Relaxed structures: RuCo2Ni2Si10

Hydrostatic pressure was applied to RuCo2Ni2Si10. The atoms and the lattice relaxed at each pressure.

RuCo2Ni2Si10 (I4mm), unstable to distortion according to a learned potential, relaxed in r2SCAN (VASP):
{"group": "I4mm", "cell": {"a": 3.778, "c": 27.531}, "sites": [["Co", "2a", 0, 0, 0.2024], ["Co", "2a", 0, 0, 0.6052], ["Ni", "2a", 0, 0, 0.394], ["Ni", "2a", 0, 0, 0.7988], ["Ru", "2a", 0, 0, 0.9988], ["Si", "4b", 0, 0.5, 0.0576], ["Si", "4b", 0, 0.5, 0.153], ["Si", "4b", 0, 0.5, 0.2483], ["Si", "4b", 0, 0.5, 0.3466], ["Si", "4b", 0, 0.5, 0.445]]}

RuCo2Ni2Si10 (I4mm), at 4 GPa, relaxed in PBEsol (VASP):
{"group": "I4mm", "cell": {"a": 3.756, "c": 27.272}, "sites": [["Co", "2a", 0, 0, 0.2023], ["Co", "2a", 0, 0, 0.6049], ["Ni", "2a", 0, 0, 0.3943], ["Ni", "2a", 0, 0, 0.7988], ["Ru", "2a", 0, 0, 0.9991], ["Si", "4b", 0, 0.5, 0.057], ["Si", "4b", 0, 0.5, 0.1528], ["Si", "4b", 0, 0.5, 0.2484], ["Si", "4b", 0, 0.5, 0.3468], ["Si", "4b", 0, 0.5, 0.4453]]}

RuCo2Ni2Si10 (I4mm), at 8 GPa, relaxed in PBEsol (VASP):
{"group": "I4mm", "cell": {"a": 3.729, "c": 27.13}, "sites": [["Co", "2a", 0, 0, 0.2023], ["Co", "2a", 0, 0, 0.6049], ["Ni", "2a", 0, 0, 0.3944], ["Ni", "2a", 0, 0, 0.7988], ["Ru", "2a", 0, 0, 0.9991], ["Si", "4b", 0, 0.5, 0.0571], ["Si", "4b", 0, 0.5, 0.1528], ["Si", "4b", 0, 0.5, 0.2484], ["Si", "4b", 0, 0.5, 0.3468], ["Si", "4b", 0, 0.5, 0.4452]]}

RuCo2Ni2Si10 (I4mm), at 12 GPa, relaxed in PBEsol (VASP):
{"group": "I4mm", "cell": {"a": 3.705, "c": 27.0}, "sites": [["Co", "2a", 0, 0, 0.2023], ["Co", "2a", 0, 0, 0.6049], ["Ni", "2a", 0, 0, 0.3944], ["Ni", "2a", 0, 0, 0.7988], ["Ru", "2a", 0, 0, 0.9991], ["Si", "4b", 0, 0.5, 0.0571], ["Si", "4b", 0, 0.5, 0.1529], ["Si", "4b", 0, 0.5, 0.2485], ["Si", "4b", 0, 0.5, 0.3467], ["Si", "4b", 0, 0.5, 0.4451]]}

RuCo2Ni2Si10 (I4mm), at 12 GPa, relaxed in r2SCAN (VASP):
{"group": "I4mm", "cell": {"a": 3.703, "c": 27.096}, "sites": [["Co", "2a", 0, 0, 0.2024], ["Co", "2a", 0, 0, 0.6051], ["Ni", "2a", 0, 0, 0.3941], ["Ni", "2a", 0, 0, 0.7988], ["Ru", "2a", 0, 0, 0.999], ["Si", "4b", 0, 0.5, 0.0576], ["Si", "4b", 0, 0.5, 0.1531], ["Si", "4b", 0, 0.5, 0.2485], ["Si", "4b", 0, 0.5, 0.3465], ["Si", "4b", 0, 0.5, 0.4446]]}
